Relaxed structures: Pb4Sn2Se4TeS

In Pb4Sn2Se4TeS, every Sn atom was replaced by Mg, Zn, Ge or Cd. Each began in the structure of Pb4Sn2Se4TeS, and the atoms and the lattice relaxed within its symmetry.

Pb4Ge2Se4TeS (Amm2), held on the lattice of Pb4Sn2Se4TeS, relaxed in PBEsol (VASP):
{"group": "Amm2", "cell": {"a": 6.097, "b": 6.096, "c": 18.284}, "sites": [["Ge", "2a", 0, 0, 0.6502], ["Ge", "2b", 0.5, 0, 0.172], ["Pb", "2a", 0, 0, 0.3237], ["Pb", "2a", 0, 0, 0.9951], ["Pb", "2b", 0.5, 0, 0.4974], ["Pb", "2b", 0.5, 0, 0.8232], ["S", "2a", 0, 0, 0.5184], ["Se", "2a", 0, 0, 0.1681], ["Se", "2a", 0, 0, 0.8356], ["Se", "2b", 0.5, 0, 0.3326], ["Se", "2b", 0.5, 0, 0.6658], ["Te", "2b", 0.5, 0, 0.0179]]}
